Relaxed structures: CaPdCd

One point defect at a time was put into CaPdCd: Ca vacancy; Ca-on-Cd antisite; Pd-on-Cd antisite. The perfect cell has 24 atoms. Its lattice was held, and the atoms relaxed.

CaPdCd (Pnma), relaxed in r2SCAN:
{"group": "Pnma", "cell": {"a": 7.272, "b": 4.332, "c": 8.499}, "sites": [["Ca", "4c", 0.0325, 0.25, 0.1795], ["Cd", "4c", 0.1444, 0.25, 0.5632], ["Pd", "4c", 0.2367, 0.75, 0.3726]]}

CaPdCd (Pnma), relaxed in PBEsol:
{"group": "Pnma", "cell": {"a": 7.186, "b": 4.286, "c": 8.445}, "sites": [["Ca", "4c", 0.0333, 0.25, 0.1792], ["Cd", "4c", 0.1432, 0.25, 0.5623], ["Pd", "4c", 0.2382, 0.75, 0.3713]]}

CaPdCd (Pnma), relaxed in r2SCAN+D3(BJ):
{"group": "Pnma", "cell": {"a": 7.187, "b": 4.303, "c": 8.457}, "sites": [["Ca", "4c", 0.0333, 0.25, 0.179], ["Cd", "4c", 0.144, 0.25, 0.5624], ["Pd", "4c", 0.2387, 0.75, 0.3719]]}

A neutral Ca vacancy in CaPdCd (Pnma), 24-atom cell, relaxed in r2SCAN:
23
Lattice="-7.2722 4.3324 0 7.2722 4.3324 0 0 -4.3324 -8.4991" pbc="T T T"
Cd -2.563 1.083 -7.985
Cd 4.674 1.083 -7.986
Pd -5.326 1.083 -7.44
Pd 1.96 1.083 -7.372
Ca -0.215 -1.077 -6.983
Ca -0.215 3.244 -6.983
Ca -3.858 3.172 -5.703
Ca 3.414 3.327 -5.703
Pd -1.65 1.083 -5.415
Pd 5.507 1.083 -5.31
Cd 1.068 1.083 -4.773
Cd 1.016 5.415 -4.793
Cd -1.114 -1.04 -3.704
Cd -1.114 3.206 -3.704
Pd 1.649 3.228 -3.16
Pd -5.624 3.271 -3.16
Ca 3.847 1.083 -2.707
Ca 0.205 1.083 -1.543
Ca 0.254 5.415 -1.538
Pd 5.381 3.235 -1.068
Pd -1.891 3.264 -1.068
Cd -4.641 3.178 -0.581
Cd 2.631 3.321 -0.581

A neutral Ca vacancy in CaPdCd (Pnma), 24-atom cell, relaxed in PBEsol:
23
Lattice="-7.1862 4.2864 0 7.1862 4.2864 0 0 -4.2864 -8.4449" pbc="T T T"
Cd -2.543 1.072 -7.943
Cd 4.613 1.072 -7.949
Pd -5.278 1.072 -7.381
Pd 1.926 1.072 -7.311
Ca -0.219 -1.067 -6.942
Ca -0.219 3.21 -6.942
Ca -3.819 3.14 -5.667
Ca 3.367 3.29 -5.667
Pd -1.639 1.072 -5.39
Pd 5.431 1.072 -5.294
Cd 0.994 5.358 -4.754
Cd 1.049 1.072 -4.73
Cd -1.09 -1.031 -3.691
Cd -1.09 3.174 -3.691
Pd -5.539 3.229 -3.127
Pd 1.647 3.201 -3.127
Ca 3.808 1.072 -2.693
Ca 0.208 1.072 -1.532
Ca 0.257 5.358 -1.522
Pd -1.86 3.23 -1.077
Pd 5.326 3.2 -1.077
Cd -4.581 3.152 -0.562
Cd 2.605 3.278 -0.562

A neutral Ca vacancy in CaPdCd (Pnma), 24-atom cell, relaxed in r2SCAN+D3(BJ):
23
Lattice="-7.1873 4.3033 0 7.1873 4.3033 0 0 -4.3033 -8.4568" pbc="T T T"
Cd -2.535 1.076 -7.955
Cd 4.619 1.076 -7.95
Pd -5.277 1.076 -7.402
Pd 1.924 1.076 -7.324
Ca -0.217 -1.07 -6.953
Ca -0.217 3.221 -6.953
Ca -3.817 3.15 -5.672
Ca 3.37 3.304 -5.672
Pd -1.65 1.076 -5.389
Pd 5.433 1.076 -5.289
Cd 1.004 5.379 -4.767
Cd 1.052 1.076 -4.736
Cd -1.097 -1.029 -3.691
Cd -1.097 3.18 -3.691
Pd -5.532 3.236 -3.14
Pd 1.655 3.219 -3.14
Ca 3.805 1.076 -2.699
Ca 0.206 1.076 -1.532
Ca 0.255 5.379 -1.529
Pd -1.864 3.235 -1.075
Pd 5.323 3.22 -1.075
Cd -4.588 3.157 -0.569
Cd 2.599 3.298 -0.569

A neutral Ca-on-Cd antisite in CaPdCd (Pnma), 24-atom cell, relaxed in r2SCAN:
24
Lattice="-7.2722 4.3324 0 7.2722 4.3324 0 0 -4.3324 -8.4991" pbc="T T T"
Ca -2.592 1.083 -7.996
Cd 4.641 1.083 -7.935
Pd -5.352 1.083 -7.408
Pd 1.822 1.083 -7.427
Ca -0.18 -1.173 -6.942
Ca -0.179 3.339 -6.942
Ca 3.357 3.179 -5.715
Ca -3.915 3.319 -5.715
Pd -1.741 1.083 -5.286
Pd 5.548 1.083 -5.328
Cd 0.993 1.083 -4.79
Cd 1.091 5.415 -4.766
Cd -1.042 -1.105 -3.728
Cd -1.042 3.271 -3.728
Pd 1.722 3.23 -3.17
Pd -5.55 3.268 -3.17
Ca 3.862 1.083 -2.8
Ca -3.4 1.083 -2.736
Ca 0.284 5.415 -1.589
Ca 0.283 1.083 -1.523
Pd -1.892 3.191 -1.104
Pd 5.38 3.308 -1.104
Cd -4.685 3.216 -0.544
Cd 2.587 3.283 -0.544

A neutral Ca-on-Cd antisite in CaPdCd (Pnma), 24-atom cell, relaxed in PBEsol:
24
Lattice="-7.1862 4.2864 0 7.1862 4.2864 0 0 -4.2864 -8.4449" pbc="T T T"
Ca -2.554 1.072 -7.952
Cd 4.575 1.072 -7.891
Pd -5.286 1.072 -7.351
Pd 1.788 1.072 -7.369
Ca -0.183 -1.163 -6.9
Ca -0.183 3.307 -6.9
Ca 3.313 3.147 -5.678
Ca -3.874 3.283 -5.678
Pd -1.735 1.072 -5.267
Pd 5.475 1.072 -5.303
Cd 0.973 1.072 -4.751
Cd 1.07 5.358 -4.731
Cd -1.022 -1.091 -3.71
Cd -1.022 3.235 -3.71
Pd -5.473 3.234 -3.14
Pd 1.713 3.195 -3.14
Ca 3.824 1.072 -2.781
Ca -3.354 1.072 -2.719
Ca 0.283 5.358 -1.578
Ca 0.283 1.072 -1.511
Pd -1.863 3.158 -1.105
Pd 5.323 3.272 -1.105
Cd -4.628 3.18 -0.533
Cd 2.558 3.25 -0.533

A neutral Ca-on-Cd antisite in CaPdCd (Pnma), 24-atom cell, relaxed in r2SCAN+D3(BJ):
24
Lattice="-7.1873 4.3033 0 7.1873 4.3033 0 0 -4.3033 -8.4568" pbc="T T T"
Ca -2.553 1.076 -7.962
Cd 4.58 1.076 -7.9
Pd -5.29 1.076 -7.367
Pd 1.779 1.076 -7.386
Ca -0.183 -1.168 -6.911
Ca -0.183 3.32 -6.911
Ca 3.315 3.16 -5.686
Ca -3.873 3.295 -5.686
Pd -1.738 1.076 -5.271
Pd 5.472 1.076 -5.306
Cd 0.978 1.076 -4.759
Cd 1.078 5.379 -4.738
Cd -1.029 -1.096 -3.715
Cd -1.029 3.247 -3.715
Pd -5.473 3.247 -3.148
Pd 1.715 3.208 -3.148
Ca 3.821 1.076 -2.787
Ca -3.355 1.076 -2.725
Ca 0.283 5.379 -1.581
Ca 0.285 1.076 -1.509
Pd -1.857 3.171 -1.101
Pd 5.33 3.284 -1.101
Cd -4.63 3.192 -0.536
Cd 2.557 3.263 -0.536

A neutral Pd-on-Cd antisite in CaPdCd (Pnma), 24-atom cell, relaxed in r2SCAN:
24
Lattice="-7.2722 4.3324 0 7.2722 4.3324 0 0 -4.3324 -8.4991" pbc="T T T"
Pd -2.686 1.083 -7.97
Cd 4.706 1.083 -7.968
Pd -5.431 1.083 -7.399
Pd 1.955 1.083 -7.435
Ca -0.292 -1.007 -7.002
Ca -0.292 3.173 -7.002
Ca -3.848 3.18 -5.83
Ca 3.425 3.319 -5.83
Pd -1.709 1.083 -5.342
Pd 5.549 1.083 -5.336
Cd 1.092 1.083 -4.792
Cd 1.015 5.415 -4.781
Cd -1.044 -1.068 -3.705
Cd -1.044 3.234 -3.705
Pd -5.538 3.244 -3.155
Pd 1.734 3.255 -3.155
Ca -3.388 1.083 -2.697
Ca 3.897 1.083 -2.698
Ca 0.218 1.083 -1.515
Ca 0.229 5.415 -1.492
Pd 5.365 3.229 -1.074
Pd -1.907 3.269 -1.074
Cd 2.632 3.186 -0.516
Cd -4.64 3.313 -0.516

A neutral Pd-on-Cd antisite in CaPdCd (Pnma), 24-atom cell, relaxed in PBEsol:
24
Lattice="-7.1862 4.2864 0 7.1862 4.2864 0 0 -4.2864 -8.4449" pbc="T T T"
Pd -2.664 1.072 -7.932
Cd 4.646 1.072 -7.928
Pd 1.924 1.072 -7.374
Pd -5.373 1.072 -7.34
Ca -0.291 -0.998 -6.96
Ca -0.291 3.141 -6.96
Ca -3.81 3.153 -5.785
Ca 3.376 3.277 -5.785
Pd -1.703 1.072 -5.33
Pd 5.474 1.072 -5.314
Cd 1.065 1.072 -4.754
Cd 0.998 5.358 -4.74
Cd -1.024 -1.054 -3.69
Cd -1.024 3.197 -3.69
Pd -5.464 3.21 -3.122
Pd 1.722 3.22 -3.122
Ca -3.343 1.072 -2.684
Ca 3.856 1.072 -2.682
Ca 0.222 1.072 -1.504
Ca 0.233 5.358 -1.48
Pd -1.874 3.238 -1.077
Pd 5.312 3.191 -1.077
Cd 2.61 3.152 -0.504
Cd -4.576 3.278 -0.504

A neutral Pd-on-Cd antisite in CaPdCd (Pnma), 24-atom cell, relaxed in r2SCAN+D3(BJ):
24
Lattice="-7.1873 4.3033 0 7.1873 4.3033 0 0 -4.3033 -8.4568" pbc="T T T"
Pd -2.65 1.076 -7.937
Cd 4.65 1.076 -7.937
Pd -5.378 1.076 -7.356
Pd 1.921 1.076 -7.39
Ca -0.29 -1.001 -6.972
Ca -0.29 3.153 -6.972
Ca -3.81 3.163 -5.793
Ca 3.377 3.292 -5.793
Pd -1.702 1.076 -5.323
Pd 5.469 1.076 -5.316
Cd 1.074 1.076 -4.763
Cd 1 5.379 -4.749
Cd -1.029 -1.061 -3.693
Cd -1.029 3.213 -3.693
Pd -5.461 3.222 -3.133
Pd 1.726 3.233 -3.133
Ca -3.345 1.076 -2.69
Ca 3.854 1.076 -2.689
Ca 0.22 1.076 -1.506
Ca 0.23 5.379 -1.478
Pd -1.872 3.247 -1.076
Pd 5.315 3.208 -1.076
Cd 2.604 3.166 -0.507
Cd -4.583 3.289 -0.507
